RuCu7 (Fm-3m)

This crystal was built from AgCu7 (Fm-3m) by replacing Ag by Ru.

Method
The geometry is from r2SCAN (our DFT code, 500 eV cutoff) under symmetry constraints. Single-point runs followed with the hybrid HSE06 (our DFT code). Values from PBEsol (our DFT code) follow a separate relaxation.

Computing times, on virtual CPUs of a shared AMD EPYC server
Method | k-points | One run
r2SCAN (our DFT code) | 9×9×9 | 30 s on 1 CPU
PBEsol (our DFT code) | 9×9×9 | 16 s on 1 CPU
MS2 (GPAW) | 9×9×9 | not given
HLE17 (VASP) | 9×9×9 | not given
HSE06 (our DFT code) | 7×7×7 | 32 s on 6 CPUs
HSE03+SOC (our DFT code) | 7×7×7 | 95 s on 16 CPUs
One run is the wall time to compute the 8-atom cell from scratch, at fixed geometry with those k-points, plus any analysis of its bands, orbitals and charges, which differs between methods.

The resistivity is only the part that phonons cause in a perfect, ordered crystal, by the Boltzmann equation with harmonic phonons and no thermal expansion. In tests, half of 74 compounds measured 1.1 to 2 times r2SCAN's value, or 1.2 to 2.1 times PBEsol's, in part from their defects. A quarter measured more, carbides often several times as much, and a few about a third less than was computed. HSE06 tends to make a metal's bands too wide and its moments too large, so a GGA is often nearer to measurement. The density of states is a broadened average over interpolated bands, and can be 20% or more from the value at the Fermi level itself.

Structure
The crystal is cubic, Fm-3m (No. 225), with a = 7.234 Å. Its sites are Cu 4a (0, 0, 0), 24d (0, 1/4, 1/4); Ru 4b (0, 0, 1/2).

Properties
Property | Method and value
Formation energy (eV/atom) | r2SCAN gives 0.147, PBEsol gives 0.152
Volume per atom (Å³) | r2SCAN gives 11.83, PBEsol gives 11.69
Resistivity from phonons at 300 K (mean over directions), in μΩ cm | r2SCAN gives 16.27, PBEsol gives 15.66
Bulk modulus (GPa) | PBEsol gives 185
Density of states at E_F (states/eV per atom) | r2SCAN gives 0.63, HSE06 gives 0.35, PBEsol gives 0.69
Shear modulus (GPa) | PBEsol gives 57

It has no band gap in r2SCAN, and the states at the Fermi level are mainly Ru d, Cu d and Cu s. It has none in HSE06 or HSE03+SOC either. The tight-binding model GFN1-xTB disagrees on the volume per atom, giving 13.87 Å³.

Stability
At 0 K, r2SCAN finds no imaginary vibration in a supercell of 64 atoms. In r2SCAN it is unstable against its elements.